Relaxed structures: In3AlP4

In strained In3AlP4, one Al atom in 4 was replaced by Zn, Cd or Pb. All runs used one cell of 32 atoms, in which the atoms and the lattice normal to the strained plane relaxed.

In3AlP4 (P-42m), under -2.4% of biaxial strain in the (001) plane, relaxed in PBEsol:
{"group": "P-42m", "cell": {"a": 5.655, "c": 5.896}, "sites": [["Al", "1b", 0.5, 0.5, 0.5], ["In", "1c", 0, 0, 0.5], ["In", "2e", 0, 0.5, 0], ["P", "4n", 0.2613, 0.2613, 0.2607]]}

Zn substituting for Al in In3AlP4 (P-42m), under -2.4% of biaxial strain in the (001) plane, 1 in 4, relaxed in PBEsol:
{"group": "I-42m", "cell": {"a": 11.309, "c": 11.775}, "sites": [["Al", "2b", 0, 0, 0.5], ["Al", "4c", 0, 0.5, 0], ["In", "8i", 0.249, 0.249, 0.0018], ["In", "16j", 0.0021, 0.2493, 0.2494], ["P", "8i", 0.1184, 0.1184, 0.1191], ["P", "8i", 0.1193, 0.1193, 0.6202], ["P", "16j", 0.1192, 0.3798, 0.8806], ["Zn", "2a", 0, 0, 0]]}

Cd substituting for Al in In3AlP4 (P-42m), under -2.4% of biaxial strain in the (001) plane, 1 in 4, relaxed in PBEsol:
{"group": "I-42m", "cell": {"a": 11.309, "c": 11.895}, "sites": [["Al", "2b", 0, 0, 0.5], ["Al", "4c", 0, 0.5, 0], ["Cd", "2a", 0, 0, 0], ["In", "8i", 0.2492, 0.2492, 0.5014], ["In", "16j", 0.0016, 0.2518, 0.2522], ["P", "8i", 0.1185, 0.1185, 0.6203], ["P", "8i", 0.1255, 0.1255, 0.1269], ["P", "16j", 0.1178, 0.3791, 0.8817]]}

Pb substituting for Al in In3AlP4 (P-42m), under -2.4% of biaxial strain in the (001) plane, 1 in 4, relaxed in PBEsol:
{"group": "I-42m", "cell": {"a": 11.309, "c": 12.025}, "sites": [["Al", "2b", 0, 0, 0.5], ["Al", "4c", 0, 0.5, 0], ["In", "8i", 0.2466, 0.2466, 0.4993], ["In", "16j", 0.0006, 0.2545, 0.7449], ["P", "8i", 0.1177, 0.1177, 0.6198], ["P", "8i", 0.1333, 0.1333, 0.1342], ["P", "16j", 0.1166, 0.3792, 0.8823], ["Pb", "2a", 0, 0, 0]]}
